Relaxed structures: YbTl3

The outermost plane of Tl on both faces of a (111) film of YbTl3 was replaced by In, Pt or Pb. The film has 12 atoms in its cell. They relaxed, at the in-plane lattice that an earlier step gave it.

A (111) film of YbTl3, about 8 Å thick, relaxed in PBEsol (VASP):
12
Lattice="6.6538 0 0 -3.3269 5.7623 0 0 0 18.4379" pbc="T T F"
Tl 0 1.903 6.404
Tl -1.679 4.811 6.404
Tl 1.679 4.811 6.404
Yb 3.327 1.921 6.542
Tl 1.663 0.96 9.219
Tl 4.99 0.96 9.219
Yb 0 3.842 9.219
Tl 3.327 3.842 9.219
Yb 0 0 11.896
Tl 3.327 0.018 12.034
Tl 1.679 2.872 12.034
Tl 4.975 2.872 12.034

A (111) film of YbTl3, about 8 Å thick, relaxed in r2SCAN (VASP):
12
Lattice="6.6538 0 0 -3.3269 5.7623 0 0 0 18.4379" pbc="T T F"
Tl 0 1.906 6.337
Tl -1.676 4.809 6.337
Tl 1.676 4.809 6.337
Yb 3.327 1.921 6.53
Tl 1.663 0.96 9.219
Tl 4.99 0.96 9.219
Yb 0 3.842 9.219
Tl 3.327 3.842 9.219
Yb 0 0 11.908
Tl 3.327 0.015 12.101
Tl 1.676 2.874 12.101
Tl 4.978 2.874 12.101

A (111) film of YbTl3, about 8 Å thick, with In for the outermost Tl, relaxed in PBEsol (VASP):
12
Lattice="6.6538 0 0 -3.3269 5.7623 0 0 0 18.6297" pbc="T T F"
In 0 1.889 6.609
In -1.691 4.818 6.609
In 1.691 4.818 6.609
Yb 3.327 1.921 6.656
Tl 1.663 0.96 9.315
Tl 4.99 0.96 9.315
Yb 0 3.842 9.315
Tl 3.327 3.842 9.315
Yb 0 0 11.974
In 3.327 0.031 12.021
In 1.691 2.865 12.021
In 4.963 2.865 12.021

A (111) film of YbTl3, about 8 Å thick, with In for the outermost Tl, relaxed in r2SCAN (VASP):
12
Lattice="6.6538 0 0 -3.3269 5.7623 0 0 0 18.6297" pbc="T T F"
In 0 1.893 6.538
In -1.687 4.816 6.538
In 1.687 4.816 6.538
Yb 3.327 1.921 6.645
Tl 1.663 0.96 9.315
Tl 4.99 0.96 9.315
Yb 0 3.842 9.315
Tl 3.327 3.842 9.315
Yb 0 0 11.985
In 3.327 0.027 12.092
In 1.687 2.868 12.092
In 4.967 2.868 12.092

A (111) film of YbTl3, about 8 Å thick, with Pt for the outermost Tl, relaxed in PBEsol (VASP):
12
Lattice="6.6538 0 0 -3.3269 5.7623 0 0 0 18.6297" pbc="T T F"
Yb 3.327 1.921 6.697
Pt 0 2.24 7.222
Pt -1.387 4.642 7.222
Pt 1.387 4.642 7.222
Tl 1.663 0.96 9.315
Tl 4.99 0.96 9.315
Yb 0 3.842 9.315
Tl 3.327 3.842 9.315
Pt -1.387 3.041 11.408
Pt 1.387 3.041 11.408
Pt 0 5.443 11.408
Yb 0 0 11.933

A (111) film of YbTl3, about 8 Å thick, with Pt for the outermost Tl, relaxed in r2SCAN (VASP):
12
Lattice="6.6538 0 0 -3.3269 5.7623 0 0 0 18.6297" pbc="T T F"
Yb 3.327 1.921 6.671
Pt 0 2.236 7.193
Pt -1.391 4.644 7.193
Pt 1.391 4.644 7.193
Tl 1.663 0.96 9.315
Tl 4.99 0.96 9.315
Yb 0 3.842 9.315
Tl 3.327 3.842 9.315
Pt -1.391 3.039 11.437
Pt 1.391 3.039 11.437
Pt 0 5.447 11.437
Yb 0 0 11.959

A (111) film of YbTl3, about 8 Å thick, with Pb for the outermost Tl, relaxed in PBEsol (VASP):
12
Lattice="6.6538 0 0 -3.3269 5.7623 0 0 0 18.6297" pbc="T T F"
Pb 0 1.918 6.49
Pb -1.666 4.803 6.49
Pb 1.666 4.803 6.49
Yb 3.327 1.921 6.606
Tl 1.663 0.96 9.315
Tl 4.99 0.96 9.315
Yb 0 3.842 9.315
Tl 3.327 3.842 9.315
Yb 0 0 12.024
Pb 3.327 0.003 12.139
Pb 1.666 2.88 12.139
Pb 4.988 2.88 12.139

A (111) film of YbTl3, about 8 Å thick, with Pb for the outermost Tl, relaxed in r2SCAN (VASP):
12
Lattice="6.6538 0 0 -3.3269 5.7623 0 0 0 18.6297" pbc="T T F"
Pb 0 1.925 6.442
Pb -1.66 4.8 6.442
Pb 1.66 4.8 6.442
Yb 3.327 1.921 6.582
Tl 1.663 0.96 9.315
Tl 4.99 0.96 9.315
Yb 0 3.842 9.315
Tl 3.327 3.842 9.315
Yb 0 0 12.047
Pb -1.66 2.883 12.188
Pb 1.66 2.883 12.188
Pb 0 5.758 12.188
